Relaxed structures: AlN

In AlN, one N atom in 18 was replaced by C or O. All runs used one cell of 36 atoms, in which the atoms and the lattice relaxed.

C substituting for N in AlN (P63mc), 1 in 18, spin-polarized, relaxed in PBEsol (Quantum ESPRESSO):
{"group": "R3m", "cell": {"a": 9.4, "c": 14.896}, "sites": [["Al", "3a", 0, 0, 0.0185], ["Al", "3a", 0, 0, 0.3479], ["Al", "3a", 0, 0, 0.6841], ["Al", "9b", 0.2186, 0.4372, 0.5159], ["Al", "9b", 0.2213, 0.1107, 0.5153], ["Al", "9b", 0.2217, 0.4435, 0.8494], ["Al", "18c", 0.0005, 0.3338, 0.015], ["C", "3a", 0, 0, 0.8826], ["N", "3a", 0, 0, 0.22], ["N", "3a", 0, 0, 0.555], ["N", "9b", 0.2215, 0.4429, 0.3872], ["N", "9b", 0.2218, 0.4435, 0.7209], ["N", "9b", 0.2218, 0.1109, 0.3871], ["N", "18c", 0.0032, 0.3336, 0.2208]]}

O substituting for N in AlN (P63mc), 1 in 18, spin-polarized, relaxed in PBEsol (Quantum ESPRESSO):
{"group": "R3m", "cell": {"a": 9.351, "c": 15.038}, "sites": [["Al", "3a", 0, 0, 0.0216], ["Al", "3a", 0, 0, 0.3475], ["Al", "3a", 0, 0, 0.6817], ["Al", "9b", 0.221, 0.4421, 0.513], ["Al", "9b", 0.2213, 0.4425, 0.8482], ["Al", "9b", 0.222, 0.111, 0.5151], ["Al", "18c", 0.0007, 0.3339, 0.0145], ["N", "3a", 0, 0, 0.2199], ["N", "3a", 0, 0, 0.5546], ["N", "9b", 0.2217, 0.4435, 0.7212], ["N", "9b", 0.2219, 0.4439, 0.3868], ["N", "9b", 0.2222, 0.1111, 0.388], ["N", "18c", 0.0011, 0.334, 0.5545], ["O", "3a", 0, 0, 0.8942]]}
